Computed properties of NiAuIn (F-43m)

The starting structure is a calculated one from the Alexandria database (agm003158920).

Method
Structure relaxed by r2SCAN in our DFT code. Relaxed separately: the hybrid HSE06 (our DFT code).

Computing times, on virtual CPUs of a shared AMD EPYC server
Method | k-points | One run
r2SCAN (our DFT code) | 11×11×11 | 30 s on 1 CPU
TM (VASP) | 11×11×11 | not given
MS2 (GPAW) | 11×11×11 | not given
HSE06 (our DFT code) | 9×9×9 | 25 s on 4 CPUs
PBEsol+DMFT (w2dynamics) | 18×18×18 | not given
One run is the wall time to compute the 3-atom cell from scratch, at fixed geometry with those k-points, plus any analysis of its bands, orbitals and charges, which differs between methods. DMFT's k-points and times are for primitive cells, which can have fewer atoms, and one run covers its bands and all the iterations of its loop.

The properties listed below are for a state with no moment on Ni. The plasma energy is the unscreened one, from the bands' slopes on the Fermi surface, which was sampled on a fine grid of its own, and not on the k-mesh. It is not the plasmon's energy, which is shifted by transitions between bands. Among metals that have been measured, Drude fits to optical data mostly come within 10% of such values for simple and noble metals. They are up to about 40% lower for transition metals and their compounds, and lower still for strongly correlated ones. Spin-orbit coupling can matter with Au: in tests on metals with 5d elements, it lowered the plasma energy by 5% typically and 17% at most. The resistivity is only the part that phonons cause in a perfect, ordered crystal, by the Boltzmann equation with harmonic phonons and no thermal expansion. In tests, half of 74 compounds measured 1.1 to 2 times r2SCAN's value, or 1.2 to 2.1 times PBEsol's, in part from their defects. A quarter measured more, carbides often several times as much, and a few about a third less than was computed. Spin-orbit coupling is left out, and can matter with Au: in tests with Ta, W, Re, Ir and Pt, leaving it out put the resistivity 4 to 36% low. HSE06 tends to make a metal's bands too wide and its moments too large, so a GGA is often nearer to measurement.

Structure
The crystal is cubic (F-43m). Its primitive cell in POSCAR format:
NiAuIn
1.0
0 3.0037 3.0037
3.0037 0 3.0037
3.0037 3.0037 0
Ni In Au
1 1 1
Direct
0 0 0
0.25 0.25 0.25
0.75 0.75 0.75

Properties
Formation energy (eV/atom): r2SCAN gives −0.069, HSE06 gives −0.049
Volume per atom (Å³): r2SCAN gives 18.07, HSE06 gives 18.20
Resistivity from phonons at 300 K (mean over directions), in μΩ cm: r2SCAN gives 6.48
Drude plasma energy (mean over directions), in eV: r2SCAN gives 7.05

It has no band gap in r2SCAN, and the states at the Fermi level are mainly Ni d and In p. It has none in HSE06 either. Local-orbital optB88-vdW in the program SIESTA disagrees on the formation energy, giving 0.082 eV/atom. Dynamical mean-field theory (PBEsol+DMFT in w2dynamics; U = 8.5 eV and J = 0.93 eV on Ni d) describes the paramagnet at 600 K. Such results depend on U and J. The paramagnet is a Fermi liquid. It has a mass enhancement of 1.3 and no large unscreened d moment.

Stability
At 0 K, r2SCAN finds no imaginary vibration in a supercell of 192 atoms.